TaW3NiSi7 (Pmm2)

This crystal was derived from MoCo3NiSi7 (Pmm2; itself made from CoSi2 by substitution) by replacing Co by W, then replacing Mo by Ta.

How was it computed?
VASP relaxed the cell in PBEsol, with PBE PAW potentials (Si, Ni, Ta_pv, W_sv), a 500 eV cutoff, Gaussian smearing of 0.1 eV.

Computing times, on virtual CPUs of a shared Intel Xeon server
Method | k-points | One run
PBEsol (VASP) | 10×4×5 | not given
r2SCAN (GPAW) | 10×4×5 | 8.2 min on 8 CPUs
OFR2 (VASP) | 10×4×5 | not given
PBEsol+DMFT (w2dynamics) | 12×6×4 | not given
One run is the wall time to compute the 12-atom cell from scratch, at fixed geometry with those k-points, plus any analysis of its bands, orbitals and charges, which differs between methods. DMFT's k-points and times are for primitive cells, which can have fewer atoms, and one run covers its bands and all the iterations of its loop.

A machine-learned potential finds that this structure, once disturbed, distorts and gains at least 172 meV per atom. The properties listed below are for a state with no moment on Ni. The density of states is a broadened average over interpolated bands, and can be 20% or more from the value at the Fermi level itself. The k-mesh alone can make changes of about 3% in the density of states, so its trend here is hardly resolved.

Where are the atoms?
{"space_group": "Pmm2 (No. 25)", "abc_angstrom": [3.115, 8.711, 6.624], "angles": [90, 90, 90], "sites": [["Si", "2h", 0.5, 0.2526, 0.699], ["Si", "2h", 0.5, 0.2408, 0.3051], ["Si", "1a", 0, 0, 0.2277], ["Si", "1b", 0, 0.5, 0.1963], ["Si", "1b", 0, 0.5, 0.796], ["W", "2g", 0, 0.2438, 0.0052], ["W", "1d", 0.5, 0.5, 0.4929], ["Ni", "1c", 0.5, 0, 0.4869], ["Ta", "1a", 0, 0, 0.7815]]}

What is known of its stability?
In PBEsol it is unstable against its elements.

What does the calculation predict?
Property | PBEsol
Formation energy (eV/atom) | 0.044
Volume per atom (Å³) | 14.98
Density of states within 0.4 eV of E_F (states/eV per atom) | 0.51

It has no band gap in PBEsol. The machine-learned potential PET-OMat-S has no result, as it relaxes the crystal to another structure. Dynamical mean-field theory (PBEsol+DMFT in w2dynamics; U = 8.5 eV and J = 0.93 eV on Ni d) describes the paramagnet at 600 K. Such results depend on U and J. The paramagnet is a Fermi liquid. It has a mass enhancement of 1.0 and no large unscreened d moment.